Relaxed structures: Ta2Al

Biaxial strain was applied to Ta2Al in the (110) plane. Positive strain is tensile. The atoms and the rest of the lattice relaxed, so that the only stress is the imposed one.

Ta2Al (P42/mnm), relaxed in r2SCAN (VASP):
{"group": "P4_2/mnm", "cell": {"a": 9.905, "c": 5.195}, "sites": [["Al", "2a", 0, 0, 0], ["Al", "8i", 0.0663, 0.7377, 0], ["Ta", "4f", 0.102, 0.898, 0.5], ["Ta", "8i", 0.0357, 0.6292, 0.5], ["Ta", "8j", 0.1815, 0.1815, 0.2517]]}

Ta2Al (P42/mnm), +1.2% biaxial strain in the (110) plane, relaxed in r2SCAN (VASP):
{"group": "Cmmm", "cell": {"a": 13.894, "b": 14.176, "c": 5.258}, "sites": [["Al", "2a", 0, 0, 0], ["Al", "2c", 0, 0.5, 0.5], ["Al", "8p", 0.0982, 0.1642, 0], ["Al", "8q", 0.1649, 0.4018, 0.5], ["Ta", "4g", 0.1025, 0.5, 0], ["Ta", "4j", 0, 0.1013, 0.5], ["Ta", "8n", 0, 0.3186, 0.2483], ["Ta", "8o", 0.1814, 0, 0.2514], ["Ta", "8p", 0.2026, 0.3325, 0], ["Ta", "8q", 0.1669, 0.2038, 0.5]]}

Ta2Al (P42/mnm), +1.2% biaxial strain in the (110) plane, relaxed in PBEsol (VASP):
{"group": "Cmmm", "cell": {"a": 13.816, "b": 14.101, "c": 5.228}, "sites": [["Al", "2a", 0, 0, 0], ["Al", "2c", 0, 0.5, 0.5], ["Al", "8p", 0.0984, 0.1644, 0], ["Al", "8q", 0.1652, 0.4016, 0.5], ["Ta", "4g", 0.103, 0.5, 0], ["Ta", "4j", 0, 0.1018, 0.5], ["Ta", "8n", 0, 0.3185, 0.2481], ["Ta", "8o", 0.1814, 0, 0.2516], ["Ta", "8p", 0.2026, 0.3325, 0], ["Ta", "8q", 0.1669, 0.2039, 0.5]]}

Ta2Al (P42/mnm), +2.4% biaxial strain in the (110) plane, relaxed in r2SCAN (VASP):
{"group": "Cmmm", "cell": {"a": 13.779, "b": 14.344, "c": 5.32}, "sites": [["Al", "2a", 0, 0, 0], ["Al", "2c", 0, 0.5, 0.5], ["Al", "8p", 0.0985, 0.164, 0], ["Al", "8q", 0.1656, 0.4017, 0.5], ["Ta", "4g", 0.1033, 0.5, 0], ["Ta", "4j", 0, 0.1006, 0.5], ["Ta", "8n", 0, 0.3186, 0.2483], ["Ta", "8o", 0.1813, 0, 0.2511], ["Ta", "8p", 0.2017, 0.3326, 0], ["Ta", "8q", 0.1661, 0.2044, 0.5]]}

Ta2Al (P42/mnm), +2.4% biaxial strain in the (110) plane, relaxed in PBEsol (VASP):
{"group": "Cmmm", "cell": {"a": 13.699, "b": 14.268, "c": 5.29}, "sites": [["Al", "2a", 0, 0, 0], ["Al", "2c", 0, 0.5, 0.5], ["Al", "8p", 0.0987, 0.1641, 0], ["Al", "8q", 0.1659, 0.4015, 0.5], ["Ta", "4g", 0.1038, 0.5, 0], ["Ta", "4j", 0, 0.1009, 0.5], ["Ta", "8n", 0, 0.3185, 0.2482], ["Ta", "8o", 0.1813, 0, 0.2513], ["Ta", "8p", 0.2017, 0.3325, 0], ["Ta", "8q", 0.166, 0.2046, 0.5]]}

Ta2Al (P42/mnm), +3.6% biaxial strain in the (110) plane, relaxed in r2SCAN (VASP):
{"group": "Cmmm", "cell": {"a": 13.662, "b": 14.512, "c": 5.383}, "sites": [["Al", "2a", 0, 0, 0], ["Al", "2c", 0, 0.5, 0.5], ["Al", "8p", 0.0988, 0.1638, 0], ["Al", "8q", 0.1662, 0.4015, 0.5], ["Ta", "4g", 0.1047, 0.5, 0], ["Ta", "4j", 0, 0.0997, 0.5], ["Ta", "8n", 0, 0.3182, 0.2486], ["Ta", "8o", 0.1813, 0, 0.251], ["Ta", "8p", 0.2005, 0.3326, 0], ["Ta", "8q", 0.1652, 0.2051, 0.5]]}

Ta2Al (P42/mnm), +3.6% biaxial strain in the (110) plane, relaxed in PBEsol (VASP):
{"group": "Cmmm", "cell": {"a": 13.579, "b": 14.435, "c": 5.352}, "sites": [["Al", "2a", 0, 0, 0], ["Al", "2c", 0, 0.5, 0.5], ["Al", "8p", 0.0991, 0.1638, 0], ["Al", "8q", 0.1666, 0.4013, 0.5], ["Ta", "4g", 0.105, 0.5, 0], ["Ta", "4j", 0, 0.1, 0.5], ["Ta", "8n", 0, 0.3182, 0.2485], ["Ta", "8o", 0.1812, 0, 0.2511], ["Ta", "8p", 0.2005, 0.3325, 0], ["Ta", "8q", 0.1651, 0.2053, 0.5]]}

Ta2Al (P42/mnm), +3.6% biaxial strain in the (110) plane, other dimensions held, relaxed in r2SCAN (VASP):
{"group": "Cmmm", "cell": {"a": 14.008, "b": 14.512, "c": 5.383}, "sites": [["Al", "2a", 0, 0, 0], ["Al", "2c", 0, 0.5, 0.5], ["Al", "8p", 0.0989, 0.1645, 0], ["Al", "8q", 0.1658, 0.4012, 0.5], ["Ta", "4g", 0.103, 0.5, 0], ["Ta", "4j", 0, 0.1004, 0.5], ["Ta", "8n", 0, 0.3186, 0.2482], ["Ta", "8o", 0.1813, 0, 0.2512], ["Ta", "8p", 0.2017, 0.3325, 0], ["Ta", "8q", 0.1663, 0.2043, 0.5]]}

Ta2Al (P42/mnm), +3.6% biaxial strain in the (110) plane, other dimensions held, relaxed in PBEsol (VASP):
{"group": "Cmmm", "cell": {"a": 13.934, "b": 14.435, "c": 5.352}, "sites": [["Al", "2a", 0, 0, 0], ["Al", "2c", 0, 0.5, 0.5], ["Al", "8p", 0.0992, 0.1646, 0], ["Al", "8q", 0.1661, 0.4009, 0.5], ["Ta", "4g", 0.1035, 0.5, 0], ["Ta", "4j", 0, 0.1008, 0.5], ["Ta", "8n", 0, 0.3185, 0.2481], ["Ta", "8o", 0.1813, 0, 0.2514], ["Ta", "8p", 0.2017, 0.3324, 0], ["Ta", "8q", 0.1662, 0.2044, 0.5]]}
